Relaxed structures: SnZnO2

Hydrostatic pressure was applied to SnZnO2. The atoms and the lattice relaxed at each pressure.

SnZnO2 (P4mm), unstable to distortion according to a learned potential, relaxed in r2SCAN+D3(BJ) (VASP):
{"group": "P4mm", "cell": {"a": 3.879, "c": 13.234}, "sites": [["O", "2c", 0, 0.5, 0.3354], ["O", "2c", 0, 0.5, 0.6631], ["O", "2c", 0, 0.5, 0.9929], ["Sn", "1a", 0, 0, 0.0783], ["Sn", "1a", 0, 0, 0.4164], ["Sn", "1b", 0.5, 0.5, 0.9067], ["Zn", "1a", 0, 0, 0.6269], ["Zn", "1b", 0.5, 0.5, 0.2972], ["Zn", "1b", 0.5, 0.5, 0.6916]]}

SnZnO2 (P4mm), unstable to distortion according to a learned potential, relaxed in PBE+D3(BJ) (VASP):
{"group": "P4mm", "cell": {"a": 3.932, "c": 13.088}, "sites": [["O", "2c", 0, 0.5, 0.3318], ["O", "2c", 0, 0.5, 0.6628], ["O", "2c", 0, 0.5, 0.9954], ["Sn", "1a", 0, 0, 0.0819], ["Sn", "1a", 0, 0, 0.4148], ["Sn", "1b", 0.5, 0.5, 0.9084], ["Zn", "1a", 0, 0, 0.6273], ["Zn", "1b", 0.5, 0.5, 0.2942], ["Zn", "1b", 0.5, 0.5, 0.6934]]}

SnZnO2 (P4mm), at 0.5 GPa, relaxed in r2SCAN+D3(BJ) (VASP):
{"group": "P4mm", "cell": {"a": 3.869, "c": 13.09}, "sites": [["O", "2c", 0, 0.5, 0.3331], ["O", "2c", 0, 0.5, 0.6635], ["O", "2c", 0, 0.5, 0.9951], ["Sn", "1a", 0, 0, 0.0818], ["Sn", "1a", 0, 0, 0.4148], ["Sn", "1b", 0.5, 0.5, 0.9082], ["Zn", "1a", 0, 0, 0.6258], ["Zn", "1b", 0.5, 0.5, 0.2928], ["Zn", "1b", 0.5, 0.5, 0.6933]]}

SnZnO2 (P4mm), at 0.5 GPa, relaxed in PBE+D3(BJ) (VASP):
{"group": "P4mm", "cell": {"a": 3.926, "c": 12.95}, "sites": [["O", "2c", 0, 0.5, 0.3299], ["O", "2c", 0, 0.5, 0.6629], ["O", "2c", 0, 0.5, 0.9971], ["Sn", "1a", 0, 0, 0.0847], ["Sn", "1a", 0, 0, 0.4137], ["Sn", "1b", 0.5, 0.5, 0.9094], ["Zn", "1a", 0, 0, 0.627], ["Zn", "1b", 0.5, 0.5, 0.2913], ["Zn", "1b", 0.5, 0.5, 0.694]]}

SnZnO2 (P4mm), at 1 GPa, relaxed in r2SCAN+D3(BJ) (VASP):
{"group": "P4mm", "cell": {"a": 3.862, "c": 12.98}, "sites": [["O", "2c", 0, 0.5, 0.3321], ["O", "2c", 0, 0.5, 0.6635], ["O", "2c", 0, 0.5, 0.9964], ["Sn", "1a", 0, 0, 0.0841], ["Sn", "1a", 0, 0, 0.4142], ["Sn", "1b", 0.5, 0.5, 0.9089], ["Zn", "1a", 0, 0, 0.6249], ["Zn", "1b", 0.5, 0.5, 0.2905], ["Zn", "1b", 0.5, 0.5, 0.6936]]}

SnZnO2 (P4mm), at 1 GPa, relaxed in PBE+D3(BJ) (VASP):
{"group": "P4mm", "cell": {"a": 3.919, "c": 12.83}, "sites": [["O", "2c", 0, 0.5, 0.3284], ["O", "2c", 0, 0.5, 0.663], ["O", "2c", 0, 0.5, 0.9985], ["Sn", "1a", 0, 0, 0.0872], ["Sn", "1a", 0, 0, 0.4128], ["Sn", "1b", 0.5, 0.5, 0.9103], ["Zn", "1a", 0, 0, 0.6266], ["Zn", "1b", 0.5, 0.5, 0.2886], ["Zn", "1b", 0.5, 0.5, 0.6947]]}

SnZnO2 (P4mm), at 1.5 GPa, relaxed in r2SCAN+D3(BJ) (VASP):
{"group": "P4mm", "cell": {"a": 3.853, "c": 12.909}, "sites": [["O", "2c", 0, 0.5, 0.3313], ["O", "2c", 0, 0.5, 0.6638], ["O", "2c", 0, 0.5, 0.9968], ["Sn", "1a", 0, 0, 0.0853], ["Sn", "1a", 0, 0, 0.4137], ["Sn", "1b", 0.5, 0.5, 0.9092], ["Zn", "1a", 0, 0, 0.6241], ["Zn", "1b", 0.5, 0.5, 0.2887], ["Zn", "1b", 0.5, 0.5, 0.6951]]}

SnZnO2 (P4mm), at 1.5 GPa, relaxed in PBE+D3(BJ) (VASP):
{"group": "P4mm", "cell": {"a": 3.912, "c": 12.736}, "sites": [["O", "2c", 0, 0.5, 0.3274], ["O", "2c", 0, 0.5, 0.663], ["O", "2c", 0, 0.5, 0.9994], ["Sn", "1a", 0, 0, 0.089], ["Sn", "1a", 0, 0, 0.4123], ["Sn", "1b", 0.5, 0.5, 0.9108], ["Zn", "1a", 0, 0, 0.6262], ["Zn", "1b", 0.5, 0.5, 0.2866], ["Zn", "1b", 0.5, 0.5, 0.6953]]}
